Computed properties of LuSr2VO6 (P4/mmm)

This crystal was built from ScPb2VO6 (P4/mmm; itself made from PbZrO3 by substitution) by replacing Pb by Sr, then replacing Sc by Lu.

How was it computed?
PBE: plane-wave DFT (VASP), gave the structure
PET-MAD-S 1.6: machine-learned potential, relaxed for itself

Computing times, on virtual CPUs of a shared server
Method | k-points | One run
PBE (VASP) | 8×8×4 | 5.9 min on 1 CPU
TPSS (VASP) | 8×8×4 | 5.1 min on 2 CPUs
PET-MAD-S 1.6 | n/a | under 1 s on 1 CPU
One run is the wall time to compute the 10-atom cell from scratch, at fixed geometry with those k-points, plus any analysis of its bands, orbitals and charges, which differs between methods.

A machine-learned potential finds that this structure, once disturbed, distorts and gains at least 148 meV per atom. The density of states is a broadened average over interpolated bands, and can be 20% or more from the value at the Fermi level itself. PBE (VASP): With the Lu_3 pseudopotential, Lu's bonds to O and F come out up to about 1% shorter than in all-electron runs with the same functional, and volumes up to 4% smaller.

Where are the atoms?
The crystal is tetragonal (P4/mmm). Its primitive cell in fractional coordinates:
a, b, c = 4.123, 4.123, 7.98 Å; α, β, γ = 90°, 90°, 90°
O 0 0 0.223
O 0 0.5 0
O 0.5 0 0
O 0 0 0.777
O 0 0.5 0.5
O 0.5 0 0.5
Lu 0 0 0.5
V 0 0 0
Sr 0.5 0.5 0.2506
Sr 0.5 0.5 0.7494

What is known of its stability?
At 0 K, PET-MAD-S 1.6 finds it unstable, with imaginary vibration at the zone centre (down to 427i cm⁻¹).

What does the calculation predict?
Property | PBE | PET-MAD-S 1.6
Formation energy (eV/atom) | −2.833 | n/a
Volume per atom (Å³) | 13.57 | 13.12
Bulk modulus (GPa) | n/a | 138
Density of states at E_F (states/eV per atom) | 0.18 | n/a

It has no band gap in PBE, and the states at the Fermi level are mainly O p and V d.